Relaxed structures: Ag

In pure Ag, every Ag atom was replaced by Mg, Cd or Tl. Each began in the structure of Ag, and the atoms and the lattice relaxed within its symmetry.

Ag (P63/mmc), relaxed in vdW-DF-C09 (SIESTA):
{"group": "P6_3/mmc", "cell": {"a": 2.883, "c": 4.697}, "sites": [["Ag", "2c", "1/3", "2/3", 0.25]]}

Cd (P63/mmc), relaxed in PBEsol (VASP):
{"group": "P6_3/mmc", "cell": {"a": 2.997, "c": 5.343}, "sites": [["Cd", "2c", "1/3", "2/3", 0.25]]}

Cd (P63/mmc), relaxed in vdW-DF-C09 (SIESTA):
{"group": "P6_3/mmc", "cell": {"a": 3.005, "c": 5.221}, "sites": [["Cd", "2c", "1/3", "2/3", 0.25]]}

Tl (P63/mmc), relaxed in vdW-DF-C09 (SIESTA):
{"group": "P6_3/mmc", "cell": {"a": 3.526, "c": 5.452}, "sites": [["Tl", "2c", "1/3", "2/3", 0.25]]}
